GdCu3P3 (P63/mmc)

The starting structure is that of PrZn3P3 (P63/mmc), with Pr replaced by Gd, and Zn replaced by Cu.

VASP relaxed the atoms and the lattice in PBE+U, with PBE PAW potentials (P, Cu, Gd), a 520 eV cutoff, Gaussian smearing of 0.1 eV, U = 6 eV on Gd f and 7×4×2 k-points along the computed cell's own vectors. The spins are collinear and spin–orbit coupling is left out, so no moment has an orbital part. An atom's moment is the part within a sphere round it, so the atoms' moments needn't add up to the cell's. In a test, a search of spin orders like the one below ended with antiparallel spins for three in four known antiferromagnets, and with parallel ones for seven in eight ferromagnets.

Computing times, on virtual CPUs of a shared Intel Xeon server
Method | k-points | Work | Runs | Total CPU time
PBE+U (VASP) | 7×4×2 | 1 cell of 28 atoms, relaxed | 7 | 69 h
A total includes any relaxation, mostly from another method's geometry, and further runs for band edges, spin states, other properties or references, whose cells and meshes can differ.

A machine-learned potential finds that the relaxed structure, once disturbed, distorts and gains about 28 meV per atom or more. The PBE+U formation energy is against the pure elements, each relaxed by the same method, and has no fitted corrections. In a test on known compounds, such values lay typically 0.05 eV per atom from measured enthalpies, and over 0.18 in one case of ten. It doesn't show whether the crystal is stable against other compounds.

Net spin moment of the 28-atom cell: PBE+U gives 0.00 μB
Formation energy: PBE+U gives −0.373 eV/atom
Volume: PBE+U gives 17.46 Å³ per atom

In PBE+U the state given has antiparallel spins that cancel, and no gap or one of under 0.1 eV. Its spins started with sizes of 7 μB on Gd. The cell was doubled to hold this order. The crystal was first relaxed from a start with parallel spins, and two other patterns of signs were then tried at that geometry. The lower lay 3 meV per atom of Gd below the first state, so it was relaxed in its turn and is the one given. The first had parallel spins, with a net moment of 28.41 μB for this cell. So small a difference leaves the true order open. The relaxation kept the symmetry of the atoms and their starting spins. Any distortions of under 0.02 Å were then averaged out.

The crystal is hexagonal (P63/mmc). Its 28-atom cell in extended XYZ format, in Å:
28
Lattice="3.9567 0 0 0 6.8532 0 0 0 18.0275" pbc="T T T"
P 1.978 1.142 13.521
P 0 2.284 4.507
P 1.978 1.142 1.747
P 0 2.284 10.76
P 0 2.284 16.281
P 1.978 1.142 7.267
P 0 4.569 13.521
P 1.978 5.711 4.507
P 0 4.569 1.747
P 1.978 5.711 10.76
P 1.978 5.711 16.281
P 0 4.569 7.267
Cu 0 2.284 13.521
Cu 1.978 1.142 4.507
Cu 1.978 1.142 11.208
Cu 0 2.284 2.194
Cu 0 2.284 6.82
Cu 1.978 1.142 15.833
Cu 1.978 5.711 13.521
Cu 0 4.569 4.507
Cu 0 4.569 11.208
Cu 1.978 5.711 2.194
Cu 1.978 5.711 6.82
Cu 0 4.569 15.833
Gd 0 0 9.014
Gd 0 0 0
Gd 1.978 3.427 9.014
Gd 1.978 3.427 0

Spin moments in μB, in the same order of atoms:
PBE+U: −0.02 0.02 −0.01 0.01 0.01 −0.01 0.02 −0.02 0.01 −0.01 −0.01 0.01 0.00 0.00 −0.01 0.01 0.01 −0.01 0.00 0.00 0.01 −0.01 −0.01 0.01 6.90 6.90 −6.90 −6.90